Hexagonal Co2AgCu from first principles

The starting structure is that of Ag (P6_3/mmc), with 1/2 of the Ag replaced by Co and 1/4 of the Ag replaced by Cu in one ordered arrangement.

PBEsol: plane-wave DFT (VASP), gave the structure
PET-OMat-S: machine-learned potential, relaxed for itself
r2SCAN: meta-GGA DFT (VASP), relaxed for itself

Computing times, on virtual CPUs of a shared server
Method | k-points | One run
PBEsol (VASP) | 17×17×4 | 2.4 min on 1 CPU
r2SCAN (VASP) | 17×17×4 | 2.9 min on 4 CPUs
PET-OMat-S | n/a | under 1 s on 1 CPU
One run is the wall time to compute the 4-atom cell from scratch, at fixed geometry with those k-points, plus any analysis of its bands, orbitals and charges, which differs between methods.

The plasma energy is the unscreened one, from the bands' slopes on the Fermi surface, which was sampled on a fine grid of its own, and not on the k-mesh. It is not the plasmon's energy, which is shifted by transitions between bands. Among metals that have been measured, Drude fits to optical data mostly come within 10% of such values for simple and noble metals. They are up to about 40% lower for transition metals and their compounds, and lower still for strongly correlated ones. The mean over directions is a root mean square. Bulk Co2AgCu was computed with parallel spins. At its relaxed geometry under PBEsol, the lower of two antiparallel starts ends within 15 meV per magnetic atom, so the true order is left open.

Hexagonal, P-6m2 (No. 187), with a = 2.579 Å, c = 8.598 Å
Co 2i (2/3, 1/3, 0.266)
Cu 1d (1/3, 2/3, 1/2)
Ag 1a (0, 0, 0)

Property | Method and value
Formation energy (eV/atom) | PBEsol gives 0.349, PET-OMat-S gives 0.336
Spin moment per atom (μB) | PBEsol gives 0.81, r2SCAN gives 0.91
Volume per atom (Å³) | PBEsol gives 12.38, PET-OMat-S gives 13.00, r2SCAN gives 12.91
Drude plasma energy (mean over directions), in eV | PBEsol gives 6.34

It has no band gap in PBEsol, and the states at the Fermi level are mainly Co d.

At 0 K, PBEsol finds no imaginary vibration at the zone centre. In PBEsol it is unstable against its elements.